Hexagonal Hf9Mn4As from first principles

The starting structure is that of Zr9Re4P (P63/mmc), with Re replaced by Mn, P replaced by As, and Zr replaced by Hf.

Method
VASP relaxed the atoms and the lattice in PBE, with PBE PAW potentials (Mn_pv, As, Hf_pv), a 520 eV cutoff, Gaussian smearing of 0.1 eV and 4×4×3 k-points along the computed cell's own vectors. The spins are collinear and spin–orbit coupling is left out, so no moment has an orbital part. An atom's moment is the part within a sphere round it, so the atoms' moments needn't add up to the cell's. In a test, such moments on V to Ni lay typically 0.2 to 0.4 μB from measured ordered moments. In a test, a search of spin orders like the one below ended with antiparallel spins for three in four known antiferromagnets, and with parallel ones for seven in eight ferromagnets.

Computing times, on virtual CPUs of a shared Intel Xeon server
Method | k-points | Work | Runs | Total CPU time
PBE (VASP) | 4×4×3 | 1 cell of 28 atoms, relaxed | 5 | 20 h
A total includes any relaxation, mostly from another method's geometry, and further runs for band edges, spin states, other properties or references, whose cells and meshes can differ.

The PBE formation energy is against the pure elements, each relaxed by the same method, and has no fitted corrections. In a test on known compounds, such values lay typically 0.05 eV per atom from measured enthalpies, and over 0.18 in one case of ten. It doesn't show whether the crystal is stable against other compounds.

Structure
The crystal is hexagonal (P63/mmc). Its 28-atom cell in fractional coordinates:
a, b, c = 8.469, 8.469, 8.356 Å; α, β, γ = 90°, 90°, 120°
Mn 0.1029 0.2057 0.75
Mn 0.7943 0.8971 0.75
Mn 0.1029 0.8971 0.75
Mn 0.8971 0.7943 0.25
Mn 0.2057 0.1029 0.25
Mn 0.8971 0.1029 0.25
Mn 0 0 0
Mn 0 0 0.5
As 0.6667 0.3333 0.75
As 0.3333 0.6667 0.25
Hf 0.8115 0.623 0.9507
Hf 0.377 0.1885 0.9507
Hf 0.8115 0.1885 0.9507
Hf 0.1885 0.377 0.0493
Hf 0.623 0.8115 0.0493
Hf 0.1885 0.8115 0.0493
Hf 0.1885 0.377 0.4507
Hf 0.623 0.8115 0.4507
Hf 0.1885 0.8115 0.4507
Hf 0.8115 0.623 0.5493
Hf 0.377 0.1885 0.5493
Hf 0.8115 0.1885 0.5493
Hf 0.4584 0.9169 0.75
Hf 0.0831 0.5416 0.75
Hf 0.4584 0.5416 0.75
Hf 0.5416 0.0831 0.25
Hf 0.9169 0.4584 0.25
Hf 0.5416 0.4584 0.25

Spin moments in μB, in the same order of atoms:
PBE: 1.11 1.11 1.11 1.11 1.11 1.11 1.20 1.20 0.00 0.00 −0.19 −0.19 −0.19 −0.19 −0.19 −0.19 −0.19 −0.19 −0.19 −0.19 −0.19 −0.19 −0.11 −0.11 −0.11 −0.11 −0.11 −0.11

Results
Net spin moment of the 28-atom cell: PBE gives 5.40 μB
Formation energy: PBE gives −0.227 eV/atom
Volume: PBE gives 18.54 Å³ per atom

In PBE the state given has parallel spins, and no gap or one of under 0.1 eV. Its spins started with sizes of 4 μB on Mn. The crystal was first relaxed from a start with parallel spins, and two other patterns of signs were then tried at that geometry. The first state is the one given. The nearest other had antiparallel spins that don't cancel, with a net moment of 4.34 μB for this cell, and lay 2 meV per atom of Mn above it. So small a difference leaves the true order open. The relaxation kept the symmetry of the atoms and their starting spins. Any distortions of under 0.02 Å were then averaged out.